Relaxed structures: Y2Si3N4O3

Films of Y2Si3N4O3 with (100) faces were cut to different thicknesses. Each has the bulk's composition, and bare surfaces. The in-plane lattice was held at the bulk's, and all atoms relaxed.

Y2Si3N4O3 (P-421m), relaxed in PBEsol (VASP):
{"group": "P-42_1m", "cell": {"a": 7.581, "c": 4.883}, "sites": [["N", "8f", 0.0769, 0.8329, 0.7892], ["O", "2c", 0, 0.5, 0.8135], ["O", "4e", 0.1308, 0.6308, 0.2816], ["Si", "2a", 0, 0, 0], ["Si", "4e", 0.1455, 0.6455, 0.9451], ["Y", "4e", 0.1696, 0.3304, 0.4969]]}

The (100) surface of Y2Si3N4O3 (P-421m), 3.8 Å film, relaxed in PBEsol (VASP):
12
Lattice="7.5806 0 0 0 4.8835 0 0 0 15.5743" pbc="T T F"
O 4.497 3.425 6.661
N 6.36 1.131 6.848
Y 2.279 2.373 7.01
N 1.311 4.253 6.961
Si 5.229 4.771 7.242
Si 0 0.243 7.787
O 3.79 0.766 7.787
Si 2.351 4.771 8.332
Y 5.302 2.373 8.564
N 6.27 4.253 8.613
N 1.22 1.131 8.726
O 3.084 3.425 8.913

The (100) surface of Y2Si3N4O3 (P-421m), 7.6 Å film, relaxed in PBEsol (VASP):
24
Lattice="7.5806 0 0 0 4.8835 0 0 0 19.3647" pbc="T T F"
N 0.974 4.251 6.486
O 4.493 3.368 6.704
Y 2.087 2.584 6.845
Si 4.937 4.855 7.02
N 6.238 0.805 7.502
O 3.652 0.872 7.52
Si 0.171 4.862 7.816
N 1.26 1.141 8.581
O 2.774 3.564 8.845
Si 2.717 0.329 8.898
Y 5.103 2.355 8.976
N 7.287 3.786 9.164
N 3.497 1.097 10.2
Y 1.313 2.529 10.388
O 6.564 1.319 10.519
Si 6.507 4.554 10.467
N 5.051 3.743 10.784
Si 3.961 0.021 11.549
O 7.442 4.011 11.845
N 2.448 4.078 11.863
Si 1.146 0.029 12.345
Y 5.877 2.299 12.52
O 0.702 1.515 12.661
N 4.765 0.632 12.878

The (100) surface of Y2Si3N4O3 (P-421m), 11.4 Å film, relaxed in PBEsol (VASP):
36
Lattice="7.5806 0 0 0 4.8835 0 0 0 23.155" pbc="T T F"
N 0.963 4.266 6.486
O 4.433 3.405 6.801
Y 2.031 2.574 6.863
Si 4.904 0.011 7.064
N 6.194 0.941 7.387
O 3.614 0.884 7.621
Si 0.059 0.007 7.749
N 1.16 1.111 8.583
Si 2.61 0.29 8.898
O 2.7 3.527 8.901
N 7.012 3.806 9.018
Y 5.047 2.381 9.082
N 3.307 1.026 10.263
Y 1.306 2.431 10.422
Si 6.482 4.592 10.43
O 6.54 1.351 10.6
N 5.064 3.84 10.992
O 0 3.998 11.578
Si 3.79 4.867 11.578
N 2.517 3.84 12.163
O 1.04 1.351 12.555
Y 6.275 2.431 12.733
Si 1.098 4.592 12.725
N 4.273 1.026 12.893
Y 2.534 2.381 14.073
N 0.568 3.806 14.137
Si 4.971 0.29 14.257
O 4.88 3.527 14.254
N 6.421 1.111 14.572
Si 7.522 0.007 15.406
O 3.967 0.884 15.534
N 1.386 0.941 15.768
Si 2.677 0.011 16.091
Y 5.549 2.574 16.292
O 3.148 3.405 16.354
N 6.617 4.266 16.669
